Al2B4P3N3 (C2)

This crystal was modelled from AlB2N3 (I-4m2; itself made from BN by substitution) by replacing 50% of the N by P in an ordered pattern.

How was it computed?
We optimised the atoms and lattice with plane-wave r2SCAN in VASP, keeping the symmetry. For comparison we relaxed it with the machine-learned potential MACE-MPA-0.

Computing times, on virtual CPUs of a shared server
Method | k-points | One run
r2SCAN (VASP) | 8×8×8 | not given
r2SCAN (GPAW) | 8×8×8 | 18 min on 8 CPUs
r2SCAN+rVV10 (VASP) | 8×8×8 | not given
MACE-MPA-0 | n/a | under 1 s on 1 CPU
One run is the wall time to compute the 12-atom cell from scratch, at fixed geometry with those k-points, plus any analysis of its bands, orbitals and charges, which differs between methods.

The cell's proportions changed by 24% as it relaxed. A machine-learned potential finds that this structure, once disturbed, distorts and gains at least 164 meV per atom. The density of states is a broadened average over interpolated bands, and can be 20% or more from the value at the Fermi level itself. The orbitals' densities at the program's own Fermi level add up to more than the r2SCAN density of states. Two such values in three are over 10% too low, and some by half. The formation energy's elemental references include orthorhombic P.

What does the calculation predict?
Method | Formation energy (eV/atom) | Volume per atom (Å³) | Density of states within 0.4 eV of E_F (states/eV per atom)
r2SCAN | −0.291 | 10.46 | 0.18
MACE-MPA-0 | −0.290 | 10.61 | n/a

It has no band gap in r2SCAN.

What is known of its stability?
At 0 K, MACE-MPA-0 finds it unstable, with imaginary vibration at the zone centre (down to 49i cm⁻¹).

Where are the atoms?
The crystal is monoclinic (C2). Its primitive cell in extended XYZ format, in Å:
12
Lattice="-2.7406 3.0882 0 -2.744 -3.0908 0 1.372 1.5454 7.4064" pbc="T T T"
B -1.239 1.555 4.684
B -1.503 -1.557 4.684
B -2.742 3.079 2.932
B -2.741 0.008 2.932
N -1.369 3.089 3.78
N -1.371 -0.001 3.773
N 0.001 1.545 5.462
P -2.741 1.543 1.715
P -2.743 -1.546 1.721
P -2.741 1.543 5.906
Al -0.002 0.347 7.128
Al 0.004 2.742 7.128